Relaxed structures: HfPt2S6

In a sheet of HfPt2S6, a fraction x of the Pt atoms was replaced by Zr. Every composition used one cell of 9 atoms with 2 of these sites, and the atoms and the in-plane lattice relaxed.

A sheet of HfPt2S6, relaxed in PBE (Quantum ESPRESSO):
9
Lattice="6.1024 0 0 -3.0512 5.2848 0 0 0 15.7821" pbc="T T F"
S -0.895 1.762 6.503
S 1.973 3.629 6.503
S -1.078 5.179 6.503
Pt 0 0 7.891
Hf 3.051 1.762 7.891
Pt 0 3.523 7.891
S 0.895 1.762 9.279
S -1.973 3.629 9.279
S 1.078 5.179 9.279

A sheet of HfPt2S6, relaxed in LDA (VASP):
9
Lattice="5.9536 0 0 -2.9768 5.156 0 0 0 15.7821" pbc="T T F"
S -0.87 1.719 6.496
S 1.923 3.543 6.496
S -1.053 5.05 6.496
Pt 0 0 7.891
Hf 2.977 1.719 7.891
Pt 0 3.437 7.891
S 0.87 1.719 9.286
S -1.923 3.543 9.286
S 1.053 5.05 9.286

A sheet of HfPt2S6, relaxed in r2SCAN (VASP):
9
Lattice="6.0683 0 0 -3.0342 5.2553 0 0 0 15.7821" pbc="T T F"
S -0.894 1.752 6.51
S 1.964 3.605 6.51
S -1.07 5.154 6.51
Pt 0 0 7.891
Hf 3.034 1.752 7.891
Pt 0 3.504 7.891
S 0.894 1.752 9.272
S -1.964 3.605 9.272
S 1.07 5.154 9.272

A sheet of HfPt2S6, relaxed in PW91 (SIESTA):
9
Lattice="6.0993 0 0 -3.0496 5.2821 0 0 0 15.7821" pbc="T T F"
S -0.907 1.761 6.483
S 1.978 3.616 6.483
S -1.071 5.187 6.483
Pt 0 0 7.891
Hf 3.05 1.761 7.891
Pt 0 3.521 7.891
S 0.907 1.761 9.299
S -1.978 3.616 9.299
S 1.071 5.187 9.299

A sheet of HfZrPtS6, relaxed in PBE (Quantum ESPRESSO):
9
Lattice="6.1814 0 0 -3.0907 5.3533 0 0 0 15.8545" pbc="T T F"
S 1.962 0.018 6.475
S 5.185 1.69 6.475
S 2.125 3.645 6.475
Pt 0 0 7.927
Hf 3.091 1.784 7.927
Zr 0 3.569 7.927
S 4.219 0.018 9.379
S 0.996 1.69 9.379
S 4.057 3.645 9.379

A sheet of HfZrPtS6, relaxed in LDA (VASP):
9
Lattice="6.0211 0 0 -3.0106 5.2144 0 0 0 15.8545" pbc="T T F"
S 1.914 0.02 6.469
S 5.047 1.647 6.469
S 2.071 3.547 6.469
Pt 0 0 7.927
Hf 3.011 1.738 7.927
Zr 0 3.476 7.927
S 4.107 0.02 9.385
S 0.974 1.647 9.385
S 3.95 3.547 9.385

A sheet of HfZrPtS6, relaxed in r2SCAN (VASP):
9
Lattice="6.175 0 0 -3.0875 5.3477 0 0 0 15.8545" pbc="T T F"
S 1.958 0.022 6.492
S 5.177 1.685 6.492
S 2.127 3.641 6.492
Pt 0 0 7.927
Hf 3.088 1.783 7.927
Zr 0 3.565 7.927
S 4.217 0.022 9.362
S 0.998 1.685 9.362
S 4.048 3.641 9.362

A sheet of HfZrPtS6, relaxed in PW91 (SIESTA):
9
Lattice="6.1766 0 0 -3.0883 5.3491 0 0 0 15.8545" pbc="T T F"
S 1.974 0.017 6.463
S 5.175 1.701 6.463
S 2.116 3.631 6.463
Pt 0 0 7.927
Hf 3.088 1.783 7.927
Zr 0 3.566 7.927
S 4.203 0.017 9.391
S 1.002 1.701 9.391
S 4.06 3.631 9.391

A sheet of HfZr2S6, relaxed in PBE (Quantum ESPRESSO):
9
Lattice="6.3617 0 0 -3.1809 5.5094 0 0 0 15.8908" pbc="T T F"
S 2.129 0.015 6.496
S 5.285 1.836 6.496
S 2.129 3.658 6.496
Zr 0 0 7.945
Hf 3.181 1.836 7.945
Zr 0 3.673 7.945
S 4.233 0.015 9.395
S 1.077 1.836 9.395
S 4.233 3.658 9.395

A sheet of HfZr2S6, relaxed in PW91 (SIESTA):
9
Lattice="6.3567 0 0 -3.1784 5.5051 0 0 0 15.8908" pbc="T T F"
S 2.127 0.015 6.492
S 5.28 1.835 6.492
S 2.127 3.655 6.492
Zr 0 0 7.945
Hf 3.178 1.835 7.945
Zr 0 3.67 7.945
S 4.229 0.015 9.399
S 1.076 1.835 9.399
S 4.229 3.655 9.399
